Computed properties of ZrTiWSi2 (Cmmm)

ZrTiWSi2 was derived from Ti2WSi2 (P4/mbm) by replacing 50% of the Ti by Zr in an ordered pattern.

How was it computed?
r2SCAN: meta-GGA DFT (our DFT code), gave the structure
HSE06: hybrid DFT (our DFT code), relaxed for itself
PET-OMAD-S: machine-learned potential, relaxed for itself

Computing times, on virtual CPUs of a shared AMD EPYC server
Method | k-points | One run
r2SCAN (our DFT code) | 5×5×9 | 49 s on 1 CPU
r2SCAN (GPAW) | 5×5×9 | not given
r2SCAN+rVV10 (VASP) | 5×5×9 | not given
OFR2 (VASP) | 5×5×9 | not given
HSE06 (our DFT code) | 5×5×9 | 43 s on 6 CPUs
HSE03 (our DFT code) | 5×5×9 | 42 s on 6 CPUs
PET-OMAD-S | n/a | under 1 s on 1 CPU
One run is the wall time to compute the 10-atom cell from scratch, at fixed geometry with those k-points, plus any analysis of its bands, orbitals and charges, which differs between methods.

HSE06 tends to make a metal's bands too wide and its moments too large, so a GGA is often nearer to measurement. The density of states is a broadened average over interpolated bands, and can be 20% or more from the value at the Fermi level itself.

Where are the atoms?
The crystal is orthorhombic (Cmmm). Its primitive cell in extended XYZ format, in Å:
10
Lattice="6.6045 0.0889 0 0.0889 6.6045 0 0 0 3.6483" pbc="T T T"
Si 2.568 5.826 1.824
Si 4.126 0.868 1.824
Si 0.927 2.42 1.824
Si 5.766 4.274 1.824
Zr 1.221 4.479 0
Zr 5.472 2.214 0
Ti 2.194 1.153 0
Ti 4.5 5.541 0
W 0 0 1.824
W 3.347 3.347 1.824

What does the calculation predict?
Property | Method and value
Formation energy (eV/atom) | r2SCAN gives −0.716, HSE06 gives −0.756, PET-OMAD-S gives −0.754
Volume per atom (Å³) | r2SCAN gives 15.91, HSE06 gives 15.76, PET-OMAD-S gives 15.56
Bulk modulus (GPa) | r2SCAN gives 184, HSE06 gives 191, PET-OMAD-S gives 171
Density of states within 0.4 eV of E_F (states/eV per atom) | r2SCAN gives 0.39, HSE06 gives 0.29

It has no band gap in r2SCAN, and the states at the Fermi level are mainly Ti d and W d. It has none in HSE06 or HSE03 either.

What is known of its stability?
At 0 K, PBEsol in our DFT code finds no imaginary vibration at the zone centre. Its r2SCAN energy of mixing from Ti2WSi2 and Zr2WSi2 in the P4/mbm structure is +26 meV/atom.